Crystal record: TiNbCu3Al3 (P4mm)

TiNbCu3Al3 was built from TaNbCu3Al3 (P4mm; itself made from TaNbAl6 by substitution) by replacing Ta by Ti.

Structure relaxed by r2SCAN in a DFT program. Relaxed separately: the hybrid HSE06.

Computing times, on virtual CPUs of a shared AMD EPYC server
Method | k-points | One run
r2SCAN | 10×10×5 | 86 s on 1 CPU
r2SCAN+rVV10+SOC | 10×10×5 | 2 min on 2 CPUs
HSE06 | 8×8×4 | 1.8 min on 4 CPUs
One run is the wall time to compute the 8-atom cell from scratch, at fixed geometry with those k-points, plus any analysis of its bands, orbitals and charges, which differs between methods.

The resistivity is only the part that phonons cause in a perfect, ordered crystal, by the Boltzmann equation with harmonic phonons and no thermal expansion. In tests, half of 74 compounds measured 1.1 to 2 times r2SCAN's value, or 1.2 to 2.1 times PBEsol's, in part from their defects. A quarter measured more, carbides often several times as much, and a few about a third less than was computed. With a mean free path under about 3 nm a real metal's resistivity begins to saturate. That is left out, and may be why PBEsol puts titanium's and vanadium's about 25% high. Vanadium's is 60% high in r2SCAN, which makes its coupling too strong. The mean over directions is the inverse of the mean conductivity, and is near a polycrystal's value. HSE06 tends to make a metal's bands too wide and its moments too large, so a GGA is often nearer to measurement.

The crystal is tetragonal (P4mm). Its primitive cell in JSON:
{"lattice_angstrom": [[3.889, 0.0, 0.0], [0.0, 3.889, 0.0], [0.0, 0.0, 7.6747]], "species": ["Al", "Al", "Al", "Cu", "Cu", "Cu", "Nb", "Ti"], "fractional": [[0.0, 0.0, 0.5264], [0.0, 0.5, 0.2426], [0.5, 0.0, 0.2426], [0.5, 0.5, 0.9802], [0.5, 0.0, 0.7514], [0.0, 0.5, 0.7514], [0.0, 0.0, 0.9773], [0.5, 0.5, 0.5281]]}

Property | r2SCAN | HSE06
Formation energy (eV/atom) | −0.132 | −0.097
Volume per atom (Å³) | 14.51 | 14.66
Resistivity from phonons at 300 K (mean over directions), in μΩ cm | 66.0 | n/a

It has no band gap in r2SCAN, and the states at the Fermi level are mainly Nb d and Ti d. It has none in HSE06 either.

At 0 K, r2SCAN finds no imaginary vibration in a supercell of 256 atoms.